Relaxed structures: Zn5S4Te

In Zn5S4Te, every Zn atom was replaced by Cd or Hg. Each began in the structure of Zn5S4Te, and the atoms and the lattice relaxed within its symmetry.

Zn5S4Te (I-4), relaxed in r2SCAN:
{"group": "I-4", "cell": {"a": 8.743, "c": 5.533}, "sites": [["S", "8g", 0.0986, 0.1941, 0.7487], ["Te", "2c", 0, 0.5, 0.25], ["Zn", "2a", 0, 0, 0], ["Zn", "8g", 0.1091, 0.7139, 0.5256]]}

Cd5S4Te (I-4), relaxed in r2SCAN:
{"group": "I-4", "cell": {"a": 9.493, "c": 6.015}, "sites": [["Cd", "2a", 0, 0, 0], ["Cd", "8g", 0.1089, 0.7123, 0.5248], ["S", "8g", 0.0988, 0.1939, 0.7486], ["Te", "2c", 0, 0.5, 0.25]]}
